Relaxed structures: SrPdIn4

In SrPdIn4, one Pd atom in 4 was replaced by Ni, Ag or Au. All runs used one cell of 24 atoms, in which the atoms and the lattice relaxed.

SrPdIn4 (P21/m), relaxed in r2SCAN+rVV10:
{"group": "P2_1/m", "cell": {"a": 4.555, "b": 7.492, "c": 8.825, "beta": 104.81}, "sites": [["In", "2a", 0, 0, 0], ["In", "2e", 0.4303, 0.25, 0.8614], ["In", "4f", 0.1848, 0.5515, 0.3701], ["Pd", "2e", 0.2748, 0.25, 0.549], ["Sr", "2e", 0.3764, 0.75, 0.7525]]}

SrPdIn4 (P21/m), relaxed in HSE12:
{"group": "P2_1/m", "cell": {"a": 4.576, "b": 7.575, "c": 8.85, "beta": 104.82}, "sites": [["In", "2a", 0, 0, 0], ["In", "2e", 0.4287, 0.25, 0.8596], ["In", "4f", 0.1853, 0.5529, 0.3713], ["Pd", "2e", 0.2738, 0.25, 0.5474], ["Sr", "2e", 0.3762, 0.75, 0.7519]]}

Ni substituting for Pd in SrPdIn4 (P21/m), 1 in 4, relaxed in r2SCAN:
24
Lattice="-4.5596 -0.0033 -7.4912 -4.5596 -0.0033 7.4912 2.286 8.582 0" pbc="T T T"
In -2.28 5.394 -4.143
In -4.566 0.001 -3.74
In -4.618 3.206 -3.337
In -2.27 1.198 -1.873
In -6.841 1.279 -1.873
Ni -6.836 3.852 -1.873
Pd -2.279 3.864 -1.873
Sr -4.556 6.488 -1.873
Sr 0.008 6.462 -1.873
In -4.618 3.206 -0.408
In 0.061 3.197 -0.409
In -4.566 0.001 -0.006
In -6.826 8.568 -0.002
In -6.832 5.327 0.327
In -2.28 5.394 0.398
Sr -2.279 2.109 1.82
Sr -6.839 2.105 1.926
Pd -4.557 4.703 1.879
Pd 0.003 4.706 1.867
In -4.555 7.372 1.865
In 0.004 7.375 1.88
In -2.272 5.33 3.419
In -2.266 8.571 3.747
In -4.499 3.194 4.154

Ni substituting for Pd in SrPdIn4 (P21/m), 1 in 4, relaxed in PBEsol:
24
Lattice="-4.5247 -0.0024 -7.3928 -4.5247 -0.0024 7.3928 2.2669 8.5106 0" pbc="T T T"
In -2.263 5.364 -4.081
In -4.533 0.003 -3.69
In -4.581 3.166 -3.301
In -2.256 1.173 -1.848
In -6.79 1.253 -1.848
Ni -6.785 3.817 -1.848
Pd -2.262 3.826 -1.848
Sr -4.521 6.424 -1.848
Sr 0.006 6.399 -1.848
In -4.581 3.166 -0.396
In 0.058 3.156 -0.396
In -4.533 0.003 -0.007
In -6.774 8.497 -0.004
In -6.78 5.299 0.315
In -2.263 5.364 0.385
Sr -2.262 2.101 1.797
Pd 0.002 4.673 1.842
In -4.521 7.327 1.845
Sr -6.787 2.099 1.9
Pd -4.522 4.67 1.854
In 0.004 7.33 1.852
In -2.255 5.302 3.381
In -2.249 8.5 3.7
In -4.466 3.154 4.092

Ni substituting for Pd in SrPdIn4 (P21/m), 1 in 4, relaxed in r2SCAN+rVV10:
24
Lattice="-4.5347 -0.0029 -7.4342 -4.5347 -0.0029 7.4342 2.2729 8.5342 0" pbc="T T T"
In -2.268 5.374 -4.109
In -4.542 0.002 -3.711
In -4.592 3.18 -3.315
In -2.259 1.185 -1.859
In -6.804 1.266 -1.859
Ni -6.799 3.831 -1.859
Pd -2.266 3.841 -1.859
Sr -4.532 6.45 -1.859
Sr 0.007 6.424 -1.859
In -4.592 3.18 -0.402
In 0.061 3.17 -0.403
In -4.542 0.002 -0.006
In -6.788 8.52 -0.002
In -6.795 5.307 0.322
In -2.268 5.374 0.392
Sr -2.267 2.1 1.806
Sr -6.801 2.097 1.911
Pd -4.532 4.678 1.865
Pd 0.002 4.681 1.853
In -4.531 7.337 1.853
In 0.004 7.34 1.864
In -2.26 5.31 3.395
In -2.254 8.523 3.719
In -4.474 3.167 4.12

Ni substituting for Pd in SrPdIn4 (P21/m), 1 in 4, relaxed in HSE06:
24
Lattice="-4.5649 -0.003 -7.522 -4.5649 -0.003 7.522 2.2881 8.5783 0" pbc="T T T"
In -2.283 5.391 -4.165
In -4.573 0.002 -3.756
In -4.623 3.206 -3.346
In -2.271 1.206 -1.88
In -6.849 1.285 -1.88
Ni -6.844 3.857 -1.88
Pd -2.281 3.874 -1.88
Sr -4.561 6.476 -1.88
Sr 0.007 6.455 -1.88
In -4.623 3.206 -0.415
In 0.06 3.197 -0.415
In -4.573 0.002 -0.005
In -6.832 8.566 0
In -6.839 5.326 0.333
In -2.283 5.391 0.404
Sr -2.282 2.115 1.829
Sr -6.847 2.112 1.932
Pd -4.563 4.69 1.887
Pd 0.002 4.693 1.874
In -4.563 7.361 1.875
In 0.002 7.364 1.886
In -2.274 5.329 3.428
In -2.267 8.569 3.761
In -4.505 3.194 4.176

Ni substituting for Pd in SrPdIn4 (P21/m), 1 in 4, relaxed in HSE12:
24
Lattice="-4.5549 -0.003 -7.5133 -4.5549 -0.003 7.5133 2.2832 8.5545 0" pbc="T T T"
In -2.279 5.378 -4.163
In -4.564 0.002 -3.752
In -4.613 3.196 -3.34
In -2.265 1.203 -1.878
In -6.833 1.284 -1.878
Ni -6.828 3.848 -1.878
Pd -2.275 3.865 -1.878
Sr 0.008 6.435 -1.878
Sr -4.551 6.457 -1.878
In -4.613 3.196 -0.417
In 0.061 3.187 -0.417
In -4.564 0.002 -0.004
In -6.817 8.542 0.001
In -6.824 5.312 0.335
In -2.279 5.378 0.406
Sr -2.277 2.11 1.826
Sr -6.832 2.107 1.93
Pd -4.553 4.674 1.885
Pd 0.001 4.677 1.872
In -4.554 7.339 1.873
In 0.001 7.342 1.884
In -2.269 5.315 3.422
In -2.262 8.545 3.756
In -4.494 3.184 4.174

Ag substituting for Pd in SrPdIn4 (P21/m), 1 in 4, relaxed in r2SCAN:
24
Lattice="-4.6005 -0.0001 -7.5892 -4.6005 -0.0001 7.5892 2.3005 8.5826 0" pbc="T T T"
In -2.299 5.402 -4.179
In -2.288 8.572 -3.788
In -4.54 3.16 -3.419
In -6.897 1.144 -1.897
In -2.301 1.176 -1.897
Ag -6.898 3.898 -1.897
Pd -2.297 3.865 -1.897
Sr -4.597 6.438 -1.897
Sr 0.001 6.453 -1.897
In -4.54 3.16 -0.376
In -0.057 3.169 -0.375
In -0.013 0.006 -0.006
In -2.288 8.572 -0.007
In -6.905 5.445 0.442
In -2.299 5.402 0.384
Sr -6.902 2.129 1.848
Sr -2.301 2.129 1.947
Pd -4.604 4.722 1.894
Pd -0.003 4.722 1.9
In -4.602 7.402 1.883
In -0.001 7.402 1.911
In -2.304 5.445 3.353
In -4.613 0.006 3.8
In -4.658 3.169 4.17

Ag substituting for Pd in SrPdIn4 (P21/m), 1 in 4, relaxed in PBEsol:
24
Lattice="-4.5625 -0.0001 -7.4917 -4.5625 -0.0001 7.4917 2.2816 8.5104 0" pbc="T T T"
In -2.28 5.368 -4.119
In -2.27 8.5 -3.742
In -4.507 3.122 -3.381
In -6.839 1.123 -1.873
In -2.284 1.152 -1.873
Pd -2.279 3.829 -1.873
Ag -6.842 3.86 -1.873
Sr -4.561 6.376 -1.873
Sr 0.002 6.39 -1.873
In -4.507 3.122 -0.365
In -0.053 3.131 -0.365
In -0.012 0.006 -0.004
In -2.27 8.5 -0.004
In -6.847 5.408 0.428
In -2.28 5.368 0.373
Sr -6.845 2.12 1.827
Sr -2.282 2.121 1.919
Pd -4.565 4.685 1.87
Pd -0.003 4.685 1.876
In -4.563 7.355 1.86
In -0.001 7.355 1.886
In -2.285 5.408 3.318
In -4.574 0.006 3.75
In -4.615 3.131 4.111

Ag substituting for Pd in SrPdIn4 (P21/m), 1 in 4, relaxed in r2SCAN+rVV10:
24
Lattice="-4.5745 -0.0004 -7.5293 -4.5745 -0.0004 7.5293 2.2881 8.5362 0" pbc="T T T"
In -2.286 5.381 -4.143
In -2.276 8.526 -3.76
In -4.518 3.135 -3.394
In -6.858 1.137 -1.882
In -2.289 1.164 -1.882
Pd -2.285 3.843 -1.882
Ag -6.859 3.878 -1.882
Sr -4.572 6.404 -1.882
Sr 0.002 6.417 -1.882
In -4.518 3.135 -0.371
In -0.054 3.143 -0.371
In -0.011 0.006 -0.005
In -2.276 8.526 -0.005
In -6.864 5.422 0.435
In -2.286 5.381 0.378
Sr -6.862 2.118 1.837
Sr -2.288 2.118 1.928
Pd -4.577 4.695 1.88
Pd -0.002 4.695 1.885
In -4.575 7.366 1.871
In -0.001 7.366 1.894
In -2.29 5.422 3.33
In -4.586 0.005 3.77
In -4.628 3.143 4.136

Ag substituting for Pd in SrPdIn4 (P21/m), 1 in 4, relaxed in HSE06:
24
Lattice="-4.6093 0.0023 -7.618 -4.6093 0.0023 7.618 2.3005 8.588 0" pbc="T T T"
In -2.306 5.407 -4.199
In -2.294 8.58 -3.805
In -4.545 3.164 -3.429
In -6.91 1.151 -1.905
In -2.306 1.186 -1.905
Ag -6.913 3.917 -1.905
Pd -2.302 3.879 -1.905
Sr -4.607 6.439 -1.905
Sr -0.002 6.454 -1.905
In -4.545 3.164 -0.38
In -0.064 3.172 -0.38
In -0.015 0.006 -0.005
In -2.294 8.58 -0.004
In -2.306 5.407 0.39
In -6.922 5.453 0.451
Sr -6.917 2.14 1.851
Pd -4.617 4.719 1.9
Pd -0.007 4.717 1.909
In -4.614 7.403 1.889
In -0.005 7.4 1.92
Sr -2.308 2.138 1.958
In -2.313 5.451 3.358
In -4.624 0.008 3.814
In -4.673 3.174 4.189

Ag substituting for Pd in SrPdIn4 (P21/m), 1 in 4, relaxed in HSE12:
24
Lattice="-4.6003 0.003 -7.6083 -4.6003 0.003 7.6083 2.2947 8.5662 0" pbc="T T T"
In -2.302 5.395 -4.195
In -2.291 8.558 -3.801
In -4.537 3.155 -3.422
In -6.895 1.151 -1.902
In -2.302 1.185 -1.902
Ag -6.899 3.912 -1.902
Pd -2.298 3.872 -1.902
Sr -4.598 6.424 -1.902
Sr -0.004 6.436 -1.902
In -4.537 3.155 -0.382
In -0.064 3.162 -0.381
In -0.015 0.005 -0.006
In -2.291 8.558 -0.003
In -2.302 5.395 0.391
In -6.909 5.443 0.453
Sr -6.904 2.137 1.85
Pd -4.608 4.705 1.898
Pd -0.008 4.702 1.906
In -4.606 7.383 1.887
In -0.006 7.38 1.917
Sr -2.304 2.134 1.954
In -2.309 5.44 3.352
In -4.615 0.008 3.81
In -4.665 3.165 4.186

Au substituting for Pd in SrPdIn4 (P21/m), 1 in 4, relaxed in r2SCAN:
24
Lattice="-4.5943 0.0003 -7.589 -4.5943 0.0003 7.589 2.2967 8.5758 0" pbc="T T T"
In -2.297 5.402 -4.169
In -2.291 8.567 -3.794
In -4.541 3.162 -3.423
In -6.887 1.144 -1.897
In -2.3 1.167 -1.897
Au -6.889 3.9 -1.897
Pd -2.296 3.852 -1.897
Sr -4.605 6.429 -1.897
Sr 0.015 6.435 -1.897
In -4.541 3.162 -0.372
In -0.052 3.168 -0.373
In -0.006 0.007 -0.004
In -2.291 8.567 -0.001
In -6.894 5.442 0.447
In -2.297 5.402 0.375
Sr -6.893 2.129 1.857
Sr -2.299 2.129 1.938
Pd -4.597 4.72 1.897
Pd -0.003 4.719 1.898
In -4.595 7.399 1.895
In -0.001 7.398 1.899
In -2.299 5.441 3.347
In -4.6 0.007 3.799
In -4.647 3.168 4.168

Au substituting for Pd in SrPdIn4 (P21/m), 1 in 4, relaxed in PBEsol:
24
Lattice="-4.5581 0 -7.4934 -4.5581 0 7.4934 2.2791 8.5033 0" pbc="T T T"
In -2.279 5.367 -4.111
In -2.272 8.494 -3.747
In -4.506 3.122 -3.385
In -6.833 1.12 -1.873
In -2.282 1.142 -1.873
Pd -2.278 3.817 -1.873
Au -6.834 3.863 -1.873
Sr -4.568 6.364 -1.873
Sr 0.015 6.373 -1.873
In -4.506 3.122 -0.362
In -0.051 3.128 -0.363
In -0.007 0.007 -0.003
In -2.272 8.494 0
In -6.84 5.406 0.436
In -2.279 5.367 0.364
Sr -6.839 2.121 1.833
Sr -2.281 2.121 1.913
Pd -4.561 4.683 1.872
Pd -0.003 4.683 1.874
In -4.558 7.351 1.869
In 0 7.351 1.877
In -2.281 5.406 3.311
In -4.565 0.007 3.749
In -4.609 3.128 4.11

Au substituting for Pd in SrPdIn4 (P21/m), 1 in 4, relaxed in r2SCAN+rVV10:
24
Lattice="-4.5695 -0.0001 -7.5275 -4.5695 -0.0001 7.5275 2.285 8.5291 0" pbc="T T T"
In -2.283 5.381 -4.133
In -2.277 8.52 -3.763
In -4.517 3.135 -3.397
In -6.85 1.131 -1.882
In -2.286 1.157 -1.882
Pd -2.283 3.832 -1.882
Au -6.852 3.876 -1.882
Sr -4.58 6.39 -1.882
Sr 0.014 6.402 -1.882
In -4.517 3.135 -0.367
In -0.05 3.142 -0.368
In -0.007 0.007 -0.005
In -2.277 8.52 -0.001
In -6.857 5.42 0.439
In -2.283 5.381 0.37
Sr -6.856 2.118 1.844
Sr -2.286 2.118 1.92
Pd -4.572 4.693 1.88
Pd -0.002 4.693 1.884
In -4.57 7.363 1.876
In 0 7.363 1.887
In -2.288 5.42 3.324
In -4.576 0.007 3.769
In -4.62 3.142 4.132

Au substituting for Pd in SrPdIn4 (P21/m), 1 in 4, relaxed in HSE06:
24
Lattice="-4.6022 0.0028 -7.6111 -4.6022 0.0028 7.6111 2.2959 8.5806 0" pbc="T T T"
In -2.304 5.405 -4.186
In -2.298 8.574 -3.808
In -4.549 3.168 -3.428
In -6.899 1.156 -1.903
In -2.305 1.177 -1.903
Au -6.901 3.917 -1.903
Pd -2.301 3.865 -1.903
Sr -4.613 6.433 -1.903
Sr 0.01 6.436 -1.903
In -4.549 3.168 -0.377
In -0.055 3.171 -0.379
In -0.008 0.006 -0.003
In -2.298 8.574 0.002
In -2.304 5.405 0.381
In -6.909 5.447 0.451
Sr -6.908 2.14 1.862
Sr -2.306 2.137 1.943
Pd -4.609 4.717 1.902
Pd -0.007 4.714 1.903
In -4.607 7.398 1.9
In -0.005 7.395 1.906
In -2.307 5.444 3.355
In -4.61 0.009 3.809
In -4.657 3.174 4.184

Au substituting for Pd in SrPdIn4 (P21/m), 1 in 4, relaxed in HSE12:
24
Lattice="-4.5939 0.0038 -7.5995 -4.5939 0.0038 7.5995 2.2899 8.5592 0" pbc="T T T"
In -2.301 5.394 -4.183
In -2.295 8.553 -3.803
In -4.541 3.16 -3.421
In -6.887 1.154 -1.9
In -2.301 1.178 -1.9
Au -6.889 3.909 -1.9
Pd -2.298 3.859 -1.9
Sr -4.604 6.418 -1.9
Sr 0.008 6.42 -1.9
In -4.541 3.16 -0.379
In -0.056 3.162 -0.38
In -0.008 0.006 -0.003
In -2.295 8.553 0.004
In -2.301 5.394 0.383
In -6.898 5.437 0.451
Sr -6.896 2.138 1.86
Sr -2.302 2.134 1.94
Pd -4.602 4.704 1.899
Pd -0.008 4.701 1.901
In -4.6 7.379 1.896
In -0.006 7.375 1.904
In -2.304 5.433 3.349
In -4.602 0.01 3.803
In -4.65 3.166 4.18
